Relaxed structures: PdMn

Biaxial strain was applied to PdMn in the (110) plane. Positive strain is tensile. The atoms and the rest of the lattice relaxed, so that the only stress is the imposed one.

PdMn (Pm-3m), -1.5% biaxial strain in the (110) plane, spin-polarized, relaxed in PBEsol (VASP):
{"group": "Cmmm", "cell": {"a": 4.248, "b": 4.374, "c": 3.004}, "sites": [["Mn", "2a", 0, 0, 0], ["Pd", "2c", 0, 0.5, 0.5]]}

PdMn (Pm-3m), -1.5% biaxial strain in the (110) plane, spin-polarized, relaxed in LDA (SIESTA):
{"group": "Cmmm", "cell": {"a": 4.192, "b": 4.318, "c": 2.964}, "sites": [["Mn", "2a", 0, 0, 0], ["Pd", "2c", 0, 0.5, 0.5]]}

PdMn (Pm-3m), +1.5% biaxial strain in the (110) plane, spin-polarized, relaxed in PBEsol (VASP):
{"group": "Cmmm", "cell": {"a": 4.251, "b": 4.378, "c": 3.096}, "sites": [["Mn", "2a", 0, 0, 0], ["Pd", "2c", 0, 0.5, 0.5]]}

PdMn (Pm-3m), +1.5% biaxial strain in the (110) plane, spin-polarized, relaxed in LDA (SIESTA):
{"group": "Cmmm", "cell": {"a": 4.194, "b": 4.319, "c": 3.054}, "sites": [["Mn", "2a", 0, 0, 0], ["Pd", "2c", 0, 0.5, 0.5]]}

PdMn (Pm-3m), +3% biaxial strain in the (110) plane, spin-polarized, relaxed in PBEsol (VASP):
{"group": "Cmmm", "cell": {"a": 4.193, "b": 4.442, "c": 3.141}, "sites": [["Mn", "2a", 0, 0, 0], ["Pd", "2c", 0, 0.5, 0.5]]}

PdMn (Pm-3m), +3% biaxial strain in the (110) plane, spin-polarized, relaxed in PBE (Quantum ESPRESSO):
{"group": "Cmmm", "cell": {"a": 4.272, "b": 4.526, "c": 3.201}, "sites": [["Mn", "2a", 0, 0, 0], ["Pd", "2c", 0, 0.5, 0.5]]}

PdMn (Pm-3m), +3% biaxial strain in the (110) plane, spin-polarized, relaxed in LDA (SIESTA):
{"group": "Cmmm", "cell": {"a": 4.138, "b": 4.383, "c": 3.099}, "sites": [["Mn", "2a", 0, 0, 0], ["Pd", "2c", 0, 0.5, 0.5]]}

PdMn (Pm-3m), +3% biaxial strain in the (110) plane, other dimensions held, spin-polarized, relaxed in PBEsol (VASP):
{"group": "Cmmm", "cell": {"a": 4.313, "b": 4.442, "c": 3.141}, "sites": [["Mn", "2a", 0, 0, 0], ["Pd", "2c", 0, 0.5, 0.5]]}

PdMn (Pm-3m), +3% biaxial strain in the (110) plane, other dimensions held, spin-polarized, relaxed in LDA (SIESTA):
{"group": "Cmmm", "cell": {"a": 4.256, "b": 4.383, "c": 3.099}, "sites": [["Mn", "2a", 0, 0, 0], ["Pd", "2c", 0, 0.5, 0.5]]}
